Relaxed structures: NaSr2InBr6

In NaSr2InBr6, a fraction x of the Br atoms was replaced by I. Every composition used one cell of 10 atoms with 6 of these sites, and the atoms and the lattice relaxed.

NaSr2InBr6 (R3), relaxed in r2SCAN+D3(BJ)-ATM:
{"group": "R3", "cell": {"a": 7.796, "c": 20.483}, "sites": [["Br", "9b", 0.0195, 0.3501, 0.0643], ["Br", "9b", 0.0263, 0.6301, 0.5666], ["In", "3a", 0, 0, 0.5122], ["Na", "3a", 0, 0, 0.9993], ["Sr", "3a", 0, 0, 0.3078], ["Sr", "3a", 0, 0, 0.7991]]}

NaSr2InI2Br4 (P1), relaxed in PBEsol:
10
Lattice="3.8439 2.2327 6.8317 -4.1308 2.0258 7.0611 -0.3218 -4.6953 7.0879" pbc="T T T"
Sr -0.149 -0.173 6.443
Br -1.349 1.986 8.255
I -1.54 -2.349 8.432
Br 2.211 -0.083 8.352
In -0.485 -0.039 10.675
Br 1.148 2.505 11.75
I 1.174 -2.683 11.859
Br -3.33 -0.583 12.042
Na -0.196 4.03 13.915
Sr -0.518 -0.323 16.814

NaSr2InI4Br2 (P1), relaxed in PBEsol:
10
Lattice="3.8183 2.4968 7.0888 -4.1444 2.4144 7.3009 -0.2336 -4.6783 7.119" pbc="T T T"
Sr -0.224 0.029 6.614
Br 2.225 0.036 8.472
I -1.413 2.382 8.554
I -1.422 -2.183 8.664
In -0.174 0.303 10.871
I 1.218 -2.487 12.062
Br 1.011 3.011 12.218
I -3.182 -0.065 12.296
Na -0.439 4.685 14.396
Sr -0.45 0.252 17.268

NaSr2InI4Br2 (P1), relaxed in r2SCAN+D3(BJ)-ATM:
10
Lattice="3.8087 2.5163 7.1671 -4.1502 2.4501 7.3843 -0.2261 -4.7177 7.195" pbc="T T T"
Sr -0.223 0.026 6.734
Br 2.294 0.044 8.524
I -1.448 -2.273 8.703
I -1.451 2.4 8.678
In -0.148 0.353 11.056
I 1.19 -2.525 12.19
I -3.199 -0.011 12.401
Br 1.005 3.068 12.377
Na -0.457 4.743 14.529
Sr -0.464 0.263 17.456

NaSr2InI5Br (P1), relaxed in PBEsol:
10
Lattice="3.9476 2.401 7.1697 -4.1531 2.3515 7.3022 -0.1454 -4.7865 7.2471" pbc="T T T"
Sr -0.23 -0.023 6.606
I 2.398 -0.021 8.619
I -1.361 -2.24 8.738
I -1.405 2.219 8.665
In -0.1 0.093 10.971
I 1.385 -2.643 12.235
Br 1.137 2.843 12.314
I -3.143 -0.24 12.42
Na -0.245 4.692 14.39
Sr -0.224 -0.081 17.489

NaSr2InI6 (R3), relaxed in PBEsol:
{"group": "R3", "cell": {"a": 8.27, "c": 21.956}, "sites": [["I", "9b", 0.0195, 0.3521, 0.0657], ["I", "9b", 0.022, 0.7134, 0.9008], ["In", "3a", 0, 0, 0.5024], ["Na", "3a", 0, 0, 0.9977], ["Sr", "3a", 0, 0, 0.308], ["Sr", "3a", 0, 0, 0.8033]]}
